Relaxed structures: Au8Cu4Bi

In Au8Cu4Bi, one Au atom in 16 (14-fold site) was replaced by Ni, Ag or Cd. All runs used one cell of 26 atoms, in which the atoms and the lattice relaxed.

Au8Cu4Bi (C2/m), relaxed in r2SCAN:
{"group": "C2/m", "cell": {"a": 10.512, "b": 9.101, "c": 5.267, "beta": 119.77}, "sites": [["Au", "4g", 0, 0.3378, 0], ["Au", "4h", 0, 0.222, 0.5], ["Au", "4i", 0.1624, 0.5, 0.6634], ["Au", "4i", 0.2218, 0, 0.7214], ["Bi", "2a", 0, 0, 0], ["Cu", "4e", 0.25, 0.25, 0], ["Cu", "4f", 0.25, 0.25, 0.5]]}

Au8Cu4Bi (C2/m), relaxed in PBEsol:
{"group": "C2/m", "cell": {"a": 10.426, "b": 9.059, "c": 5.175, "beta": 119.5}, "sites": [["Au", "4g", 0, 0.3412, 0], ["Au", "4h", 0, 0.2203, 0.5], ["Au", "4i", 0.1589, 0.5, 0.6601], ["Au", "4i", 0.2203, 0, 0.7197], ["Bi", "2a", 0, 0, 0], ["Cu", "4e", 0.25, 0.25, 0], ["Cu", "4f", 0.25, 0.25, 0.5]]}

Au8Cu4Bi (C2/m), relaxed in HSE06:
{"group": "C2/m", "cell": {"a": 10.534, "b": 9.22, "c": 5.189, "beta": 118.84}, "sites": [["Au", "4g", 0, 0.3437, 0], ["Au", "4h", 0, 0.2192, 0.5], ["Au", "4i", 0.1564, 0.5, 0.6596], ["Au", "4i", 0.2192, 0, 0.7178], ["Bi", "2a", 0, 0, 0], ["Cu", "4e", 0.25, 0.25, 0], ["Cu", "4f", 0.25, 0.25, 0.5]]}

Ni substituting for Au (14-fold site) in Au8Cu4Bi (C2/m), 1 in 16, relaxed in r2SCAN:
26
Lattice="-4.5352 4.5346 2.6367 4.5352 4.5346 2.6367 4.5352 4.5244 -7.892" pbc="T T T"
Au 2.539 4.537 -5.272
Au 4.495 6.618 -5.255
Cu 2.248 6.817 -3.968
Cu 6.79 6.81 -3.963
Cu 2.259 2.266 -3.932
Cu 6.778 11.334 -3.923
Au 2.05 9.069 -2.683
Au 1.402 4.53 -2.628
Bi 4.471 4.53 -2.628
Au -0.019 7.048 -2.619
Au 4.542 7.596 -2.629
Au 4.509 10.53 -2.622
Cu 2.259 6.793 -1.323
Au -0.026 3.063 0.003
Au 2.539 4.522 0.017
Au 0.007 5.998 0.011
Au 4.516 6.546 0.001
Au 2.955 9.064 0.009
Cu 2.243 2.26 1.304
Cu -2.288 6.777 1.349
Cu 2.255 6.784 1.344
Bi -4.067 4.535 2.637
Ni -1.445 4.535 2.637
Au 1.401 4.535 2.637
Au -0.041 6.975 2.637
Au 2.05 9.06 2.701

Ni substituting for Au (14-fold site) in Au8Cu4Bi (C2/m), 1 in 16, relaxed in PBEsol:
26
Lattice="-4.508 4.5194 2.5868 4.508 4.5194 2.5868 4.508 4.506 -7.7371" pbc="T T T"
Cu 2.237 6.777 -6.429
Au 2.534 4.513 -5.181
Au 4.477 6.545 -5.152
Cu 2.253 2.253 -3.861
Cu 2.243 6.787 -3.888
Cu 6.755 6.776 -3.883
Au 1.406 4.513 -2.575
Bi 4.502 4.513 -2.575
Au -0.007 7.039 -2.57
Au 4.515 7.597 -2.579
Au 2.025 9.032 -2.633
Au 4.492 10.457 -2.574
Cu 2.253 6.772 -1.29
Au -0.016 3.088 0.011
Au 2.534 4.512 0.03
Au 0.007 5.947 0.016
Au 4.501 6.506 0.006
Au 3.02 9.032 0.012
Cu 2.237 2.249 1.279
Cu -2.265 6.758 1.325
Cu 2.247 6.769 1.319
Bi -4.193 4.519 2.587
Ni -1.47 4.519 2.587
Au 1.308 4.519 2.587
Au -0.031 7 2.588
Au 2.025 9.032 2.656

Ni substituting for Au (14-fold site) in Au8Cu4Bi (C2/m), 1 in 16, relaxed in HSE06:
26
Lattice="-4.5782 4.6133 2.6303 4.5782 4.6133 2.6303 4.5782 4.5339 -7.7544" pbc="T T T"
Au 2.569 4.552 -5.192
Au 4.551 6.577 -5.15
Cu 2.289 6.869 -3.863
Cu 6.863 6.87 -3.867
Cu 6.849 11.462 -3.797
Au 1.403 4.574 -2.562
Au 4.596 7.723 -2.572
Au 2.075 9.162 -2.583
Au 0 7.158 -2.536
Au 4.568 10.607 -2.509
Cu 2.297 6.876 -1.254
Cu -2.281 6.885 -1.24
Au -0.011 3.153 0.015
Au 4.578 6.603 0.042
Au 2.569 4.595 0.068
Au 0.018 6.038 0.078
Bi 0.022 9.187 0.068
Au 3.085 9.187 0.068
Cu 2.271 2.299 1.304
Cu -2.289 6.891 1.369
Cu 2.285 6.891 1.373
Bi -4.215 4.613 2.63
Ni -1.572 4.613 2.63
Au 1.215 4.613 2.63
Au -0.027 7.184 2.657
Au 2.075 9.212 2.719

Ag substituting for Au (14-fold site) in Au8Cu4Bi (C2/m), 1 in 16, relaxed in r2SCAN:
26
Lattice="-4.5385 4.6071 2.6396 4.5385 4.6071 2.6396 4.5385 4.5713 -7.8558" pbc="T T T"
Au 2.463 4.558 -5.197
Au 4.525 6.538 -5.23
Cu 2.244 6.861 -3.917
Cu 6.786 6.861 -3.918
Cu 6.785 11.469 -3.879
Au 2.04 9.174 -2.665
Au 1.316 4.589 -2.608
Bi 4.378 4.589 -2.608
Au -0.035 7.165 -2.595
Au 4.518 7.678 -2.628
Au 4.501 10.682 -2.599
Cu 2.244 2.317 -1.299
Cu 2.24 6.914 -1.297
Cu 6.778 6.872 -1.279
Au -0.038 3.103 0.022
Au 2.463 4.62 -0.019
Au 4.504 6.62 0.018
Au 2.936 9.196 0.031
Au -0.02 6.107 0.052
Cu 2.247 2.316 1.303
Cu 2.248 6.924 1.342
Bi -4.237 4.607 2.64
Ag -1.113 4.607 2.64
Au 1.741 4.607 2.64
Au -0.013 7.247 2.654
Au 2.04 9.219 2.728

Ag substituting for Au (14-fold site) in Au8Cu4Bi (C2/m), 1 in 16, relaxed in PBEsol:
26
Lattice="-4.5298 4.5618 2.5904 4.5298 4.5618 2.5904 4.5298 4.5304 -7.7164" pbc="T T T"
Au 2.52 4.527 -5.122
Au 4.523 6.517 -5.138
Cu 2.254 6.802 -3.845
Cu 6.785 11.361 -3.825
Au 1.368 4.546 -2.563
Bi 4.481 4.546 -2.563
Au -0.014 7.1 -2.552
Au 4.52 7.654 -2.574
Au 2.001 9.094 -2.596
Au 4.512 10.54 -2.55
Cu 2.254 2.291 -1.281
Cu 2.252 6.838 -1.273
Cu 6.782 6.816 -1.263
Cu 2.255 11.368 -1.257
Au -0.018 3.114 0.014
Au 2.52 4.566 -0.004
Au -0.009 6 0.038
Au 4.516 6.554 0.016
Au 3.035 9.108 0.027
Cu 2.255 2.293 1.289
Cu 2.255 6.848 1.312
Bi -4.42 4.562 2.59
Ag -1.273 4.562 2.59
Au 1.54 4.562 2.59
Au -0.006 7.137 2.602
Au 2.001 9.122 2.651

Ag substituting for Au (14-fold site) in Au8Cu4Bi (C2/m), 1 in 16, relaxed in HSE06:
26
Lattice="-4.6116 4.6468 2.6171 4.6116 4.6468 2.6171 4.6116 4.577 -7.73" pbc="T T T"
Au 2.578 4.58 -5.12
Au 4.607 6.594 -5.14
Cu 2.299 6.893 -3.83
Cu 6.909 11.529 -3.801
Au 1.365 4.612 -2.556
Bi 4.56 4.612 -2.556
Au 4.604 7.789 -2.566
Au 2.028 9.234 -2.575
Au -0.011 7.218 -2.535
Au 4.594 10.681 -2.511
Cu 2.299 2.33 -1.283
Cu 2.296 6.95 -1.252
Cu 2.296 11.549 -1.219
Au -0.017 3.19 0.015
Au 2.578 4.643 0.007
Au 4.601 6.653 0.039
Au -0.007 6.081 0.07
Au 3.108 9.259 0.061
Cu 2.297 2.342 1.305
Cu 2.296 6.968 1.34
Cu 2.296 11.568 1.373
Bi -4.528 4.647 2.617
Ag -1.28 4.647 2.617
Au 1.549 4.647 2.617
Au -0.005 7.277 2.644
Au 2.028 9.283 2.697

Cd substituting for Au (14-fold site) in Au8Cu4Bi (C2/m), 1 in 16, relaxed in r2SCAN:
26
Lattice="-4.5656 4.6207 2.6256 4.5656 4.6207 2.6256 4.5656 4.5897 -7.8224" pbc="T T T"
Au 2.475 4.568 -5.155
Au 4.553 6.55 -5.214
Cu 2.261 6.864 -3.887
Cu 6.828 11.497 -3.865
Au 2.06 9.209 -2.689
Au 1.275 4.605 -2.598
Bi 4.433 4.605 -2.598
Au -0.037 7.213 -2.588
Au 4.543 7.703 -2.604
Au 4.538 10.717 -2.574
Cu 2.261 2.347 -1.31
Cu 2.248 6.945 -1.295
Cu 6.813 6.886 -1.276
Cu 2.256 11.498 -1.273
Au -0.028 3.114 0.003
Au 2.475 4.643 -0.042
Au -0.022 6.128 0.032
Au 4.529 6.618 0.017
Au 2.925 9.226 0.027
Cu 2.263 2.334 1.294
Cu 2.256 6.953 1.328
Bi -4.346 4.621 2.626
Cd -1.047 4.621 2.626
Au 1.791 4.621 2.626
Au -0.013 7.281 2.642
Au 2.06 9.243 2.744

Cd substituting for Au (14-fold site) in Au8Cu4Bi (C2/m), 1 in 16, relaxed in PBEsol:
26
Lattice="-4.5524 4.5672 2.577 4.5524 4.5672 2.577 4.5524 4.5566 -7.7127" pbc="T T T"
Au 2.529 4.54 -5.107
Au 4.55 6.53 -5.144
Cu 2.27 6.806 -3.839
Cu 6.823 11.383 -3.842
Au 1.329 4.562 -2.568
Bi 4.493 4.562 -2.568
Au -0.015 7.136 -2.564
Au 4.547 7.673 -2.568
Au 2.018 9.121 -2.632
Au 4.544 10.573 -2.556
Cu 2.27 2.318 -1.297
Cu 2.261 6.863 -1.285
Cu 2.264 11.389 -1.273
Au -0.008 3.118 -0.003
Au 2.529 4.584 -0.029
Au -0.006 6.018 0.009
Au 4.537 6.555 0.005
Au 3.018 9.129 0.009
Cu 2.27 2.308 1.283
Cu 2.264 6.87 1.292
Cu 2.261 11.395 1.304
Bi -4.507 4.567 2.577
Cd -1.215 4.567 2.577
Au 1.585 4.567 2.577
Au -0.003 7.161 2.585
Au 2.018 9.137 2.65

Cd substituting for Au (14-fold site) in Au8Cu4Bi (C2/m), 1 in 16, relaxed in HSE06:
26
Lattice="-4.6308 4.6402 2.5888 4.6308 4.6402 2.5888 4.6308 4.63 -7.7497" pbc="T T T"
Au 4.628 6.625 -5.172
Au 2.58 4.611 -5.122
Cu 2.31 6.909 -3.853
Cu 6.94 11.561 -3.86
Au 2.047 9.269 -2.653
Au 1.317 4.635 -2.58
Bi 4.59 4.635 -2.58
Au -0.016 7.264 -2.577
Au 4.621 7.816 -2.581
Au 4.623 10.719 -2.567
Cu 2.31 2.361 -1.307
Cu 2.298 6.976 -1.291
Cu 2.302 11.57 -1.28
Au -0.008 3.191 -0.005
Au 2.58 4.659 -0.039
Au -0.009 6.094 0.009
Au 4.615 6.647 0.005
Au 3.081 9.275 0.008
Cu 2.31 2.35 1.288
Cu 2.302 6.981 1.297
Cu 2.298 11.575 1.308
Bi -4.598 4.64 2.589
Cd -1.206 4.64 2.589
Au 1.612 4.64 2.589
Au -0.003 7.285 2.6
Au 2.047 9.282 2.67
